Relaxed structures: CeY

In CeY, every Ce atom was replaced by Sc or La. Each began in the structure of CeY, and the atoms and the lattice relaxed within its symmetry.

ScY (R-3m), relaxed in PBE (GPAW):
{"group": "R-3m", "cell": {"a": 3.44, "c": 16.572}, "sites": [["Sc", "3b", 0, 0, 0.5], ["Y", "3a", 0, 0, 0]]}

ScY (R-3m), held on the lattice of CeY, relaxed in PBE (GPAW):
{"group": "R-3m", "cell": {"a": 3.511, "c": 17.337}, "sites": [["Sc", "3b", 0, 0, 0.5], ["Y", "3a", 0, 0, 0]]}
